Relaxed structures: RhCo

The Co and Rh atoms of RhCo were arranged in different patterns on the sites that they share. All patterns used one cell of 8 atoms, and the atoms and the lattice relaxed.

RhCo (P4/mmm), spin-polarized, relaxed in PBE (VASP):
{"group": "P4/mmm", "cell": {"a": 2.646, "c": 3.626}, "sites": [["Co", "1a", 0, 0, 0], ["Rh", "1d", 0.5, 0.5, 0.5]]}
